Relaxed structures: Ti2CoNiSi2

Films of Ti2CoNiSi2 with (100) faces were cut to different thicknesses. Each has the bulk's composition, and bare surfaces. Indices refer to the conventional cell of the ordered crystal (Pmn21). The in-plane lattice was held at the bulk's, and all atoms relaxed.

The (100) surface of Ti2CoNiSi2 (Pmn21), 3.7 Å film, relaxed in PBE (VASP):
12
Lattice="6.1511 0 0 0 6.9737 0 0 0 14.8347" pbc="T T F"
Si 5.855 0.382 6.242
Si 2.749 3.108 6.347
Ni 3.381 0.66 6.359
Co 0.288 2.789 6.477
Ti 4.729 5.016 6.866
Ti 1.569 5.478 6.924
Ti 4.582 1.991 7.911
Ti 1.422 1.529 7.969
Co 5.863 6.276 8.358
Ni 2.77 4.147 8.475
Si 3.402 6.595 8.487
Si 0.296 3.869 8.593

The (100) surface of Ti2CoNiSi2 (Pmn21), 5.5 Å film, relaxed in PBE (VASP):
18
Lattice="6.1511 0 0 0 6.9737 0 0 0 16.6695" pbc="T T F"
Si 5.669 0.421 6.334
Si 2.641 3.104 6.329
Ni 3.358 0.851 6.45
Co 0.383 2.608 6.487
Ti 4.827 4.768 6.681
Ti 1.655 5.687 6.694
Ti 1.431 1.373 8.335
Ti 4.638 2.142 8.335
Si 0.51 3.944 8.335
Ni 2.929 4.184 8.335
Co 6.009 6.253 8.335
Si 3.597 6.502 8.335
Ti 4.827 4.768 9.988
Ti 1.655 5.687 9.976
Ni 3.358 0.851 10.22
Co 0.383 2.608 10.182
Si 5.669 0.421 10.335
Si 2.641 3.104 10.34

The (100) surface of Ti2CoNiSi2 (Pmn21), 7.3 Å film, relaxed in PBE (VASP):
24
Lattice="6.1511 0 0 0 6.9737 0 0 0 18.5042" pbc="T T F"
Si 5.982 0.604 6.28
Si 2.93 2.913 6.353
Ti 1.458 5.471 6.544
Ni 3.647 0.606 6.597
Co 0.597 2.881 6.643
Ti 4.624 5.012 6.569
Ti 1.581 1.365 8.202
Ti 4.744 2.142 8.191
Si 3.157 6.18 8.329
Co 5.493 6.455 8.296
Ni 2.437 3.956 8.395
Si 0.126 4.256 8.396
Ni 3.714 0.469 10.109
Si 6.025 0.77 10.108
Si 2.994 2.693 10.175
Co 0.658 2.968 10.208
Ti 4.571 4.852 10.302
Ti 1.408 5.628 10.313
Ti 1.527 1.526 11.935
Ni 2.504 4.093 11.907
Co 5.554 6.368 11.861
Ti 4.693 1.984 11.96
Si 0.169 4.091 12.224
Si 3.221 6.4 12.151
